Relaxed structures: CaB6

In CaB6, every B atom was replaced by C, P or Ga. Each began in the structure of CaB6, and the atoms and the lattice relaxed within its symmetry.

CaB6 (Pm-3m), relaxed in WC (Quantum ESPRESSO):
{"group": "Pm-3m", "cell": {"a": 4.133}, "sites": [["B", "6f", 0.2015, 0.5, 0.5], ["Ca", "1a", 0, 0, 0]]}

CaB6 (Pm-3m), relaxed in MS2 (GPAW):
{"group": "Pm-3m", "cell": {"a": 4.131}, "sites": [["B", "6f", 0.2019, 0.5, 0.5], ["Ca", "1a", 0, 0, 0]]}

CaC6 (Pm-3m), unstable to distortion according to a learned potential, relaxed in MS2 (GPAW):
{"group": "Pm-3m", "cell": {"a": 3.97}, "sites": [["C", "6f", 0.1636, 0.5, 0.5], ["Ca", "1a", 0, 0, 0]]}

CaC6 (Pm-3m), unstable to distortion according to a learned potential, relaxed in LDA (CP2K):
{"group": "Pm-3m", "cell": {"a": 3.884}, "sites": [["C", "6f", 0.1697, 0.5, 0.5], ["Ca", "1a", 0, 0, 0]]}

CaP6 (Pm-3m), unstable to distortion according to a learned potential, relaxed in r2SCAN (VASP):
{"group": "Pm-3m", "cell": {"a": 5.789}, "sites": [["Ca", "1a", 0, 0, 0], ["P", "6f", 0.1726, 0.5, 0.5]]}

CaP6 (Pm-3m), unstable to distortion according to a learned potential, relaxed in MS2 (GPAW):
{"group": "Pm-3m", "cell": {"a": 5.854}, "sites": [["Ca", "1a", 0, 0, 0], ["P", "6f", 0.171, 0.5, 0.5]]}

CaP6 (Pm-3m), unstable to distortion according to a learned potential, relaxed in LDA (CP2K):
{"group": "Pm-3m", "cell": {"a": 5.638}, "sites": [["Ca", "1a", 0, 0, 0], ["P", "6f", 0.1807, 0.5, 0.5]]}

CaGa6 (Pm-3m), unstable to distortion according to a learned potential, relaxed in PBEsol (VASP):
{"group": "Pm-3m", "cell": {"a": 5.896}, "sites": [["Ca", "1a", 0, 0, 0], ["Ga", "6f", 0.1954, 0.5, 0.5]]}

CaGa6 (Pm-3m), unstable to distortion according to a learned potential, relaxed in WC (Quantum ESPRESSO):
{"group": "Pm-3m", "cell": {"a": 5.906}, "sites": [["Ca", "1a", 0, 0, 0], ["Ga", "6f", 0.1953, 0.5, 0.5]]}

CaGa6 (Pm-3m), unstable to distortion according to a learned potential, relaxed in LDA (CP2K):
{"group": "Pm-3m", "cell": {"a": 5.846}, "sites": [["Ca", "1a", 0, 0, 0], ["Ga", "6f", 0.1955, 0.5, 0.5]]}

CaC6 (Pm-3m), held on the lattice of CaB6, relaxed in MS2 (GPAW):
{"group": "Pm-3m", "cell": {"a": 4.131}, "sites": [["C", "6f", 0.1553, 0.5, 0.5], ["Ca", "1a", 0, 0, 0]]}

CaC6 (Pm-3m), held on the lattice of CaB6, relaxed in LDA (CP2K):
{"group": "Pm-3m", "cell": {"a": 4.092}, "sites": [["C", "6f", 0.1605, 0.5, 0.5], ["Ca", "1a", 0, 0, 0]]}
